Crystal record: In2Ga3BN6 (P3m1)

This crystal was derived from In2Ga3AlN6 (P3m1; itself made from InGaN2 by substitution) by replacing Al by B.

How was it computed?
VASP relaxed the cell in PBEsol, with PBE PAW potentials (B, N, Ga_d, In_d), a 520 eV cutoff, Gaussian smearing of 0.1 eV. A copy was also relaxed with the machine-learned potential PET-OMAD-S.

Computing times, on virtual CPUs of a shared server
Method | k-points | One run
PBEsol (VASP) | 12×12×2 | 3.5 min on 1 CPU
PET-OMAD-S | n/a | under 1 s on 1 CPU
One run is the wall time to compute the 12-atom cell from scratch, at fixed geometry with those k-points, plus any analysis of its bands, orbitals and charges, which differs between methods.

A machine-learned potential finds that this structure, once disturbed, distorts and gains at least 140 meV per atom.

Where are the atoms?
{"space_group": "P3m1 (No. 156)", "abc_angstrom": [3.207, 3.207, 15.893], "angles": [90, 90, 120], "sites": [["N", "1a", 0, 0, 0.0683], ["N", "1b", 0.3333, 0.6667, 0.2286], ["N", "1a", 0, 0, 0.3553], ["N", "1b", 0.3333, 0.6667, 0.519], ["N", "1a", 0, 0, 0.7131], ["N", "1b", 0.3333, 0.6667, 0.8741], ["B", "1b", 0.3333, 0.6667, 0.3226], ["Ga", "1a", 0, 0, 0.1878], ["Ga", "1a", 0, 0, 0.4773], ["Ga", "1a", 0, 0, 0.8326], ["In", "1b", 0.3333, 0.6667, 0.6538], ["In", "1b", 0.3333, 0.6667, 0.009]]}

What is known of its stability?
At 0 K, PET-OMAD-S finds it unstable, with imaginary vibration at the zone centre (down to 74i cm⁻¹).

What does the calculation predict?
Band gap (eV): PBEsol gives 0.65
Formation energy (eV/atom): PBEsol gives −0.234, PET-OMAD-S gives −0.228
Volume per atom (Å³): PBEsol gives 11.80, PET-OMAD-S gives 11.82
Harmonic-mean electron mass (m_e): PBEsol gives 0.135

In PBEsol the gap is direct; the valence edge is mainly N p. The tight-binding model GFN1-xTB disagrees on the volume per atom, giving 12.92 Å³.